Relaxed structures: MgGeSSe

One point defect at a time was put into MgGeSSe: S vacancy; Se vacancy; Ge vacancy. The perfect cell has 28 atoms. Its lattice was held, and the atoms relaxed.

A neutral S vacancy in MgGeSSe (R3m), 28-atom cell, relaxed in PBE (VASP):
{"group": "R3", "cell": {"a": 10.282, "c": 19.086}, "sites": [["Ge", "3a", 0, 0, 0.01], ["Ge", "9b", 0.0535, 0.8152, 0.6651], ["Ge", "9b", 0.1838, 0.4686, 0.9918], ["Mg", "3a", 0, 0, 0.5083], ["Mg", "9b", 0.0563, 0.792, 0.1666], ["Mg", "9b", 0.1371, 0.4374, 0.513], ["S", "9b", 0.0325, 0.7947, 0.9107], ["S", "9b", 0.1474, 0.4307, 0.2416], ["Se", "3a", 0, 0, 0.7561], ["Se", "9b", 0.0576, 0.8225, 0.4118], ["Se", "9b", 0.1578, 0.4339, 0.7606]]}

A neutral Se vacancy in MgGeSSe (R3m), 28-atom cell, relaxed in PBE (VASP):
{"group": "R3", "cell": {"a": 10.282, "c": 19.086}, "sites": [["Ge", "3a", 0, 0, 0.4197], ["Ge", "9b", 0.0456, 0.8527, 0.0931], ["Ge", "9b", 0.1512, 0.4289, 0.4324], ["Mg", "3a", 0, 0, 0.9276], ["Mg", "9b", 0.0373, 0.8073, 0.6013], ["Mg", "9b", 0.1301, 0.4117, 0.9407], ["S", "3a", 0, 0, 0.6724], ["S", "9b", 0.0487, 0.8218, 0.3306], ["S", "9b", 0.1608, 0.4381, 0.6744], ["Se", "9b", 0.0545, 0.8125, 0.8455], ["Se", "9b", 0.1331, 0.4284, 0.1824]]}

A neutral Ge vacancy in MgGeSSe (R3m), 28-atom cell, relaxed in PBE (VASP):
{"group": "R3", "cell": {"a": 10.282, "c": 19.086}, "sites": [["Ge", "9b", 0.0609, 0.8089, 0.6656], ["Ge", "9b", 0.1425, 0.4152, 0.9998], ["Mg", "3a", 0, 0, 0.5083], ["Mg", "9b", 0.0522, 0.8122, 0.1754], ["Mg", "9b", 0.1426, 0.4366, 0.507], ["S", "3a", 0, 0, 0.2368], ["S", "9b", 0.0451, 0.7947, 0.9123], ["S", "9b", 0.1344, 0.4329, 0.2412], ["Se", "3a", 0, 0, 0.7556], ["Se", "9b", 0.0379, 0.8019, 0.416], ["Se", "9b", 0.1345, 0.4189, 0.7496]]}
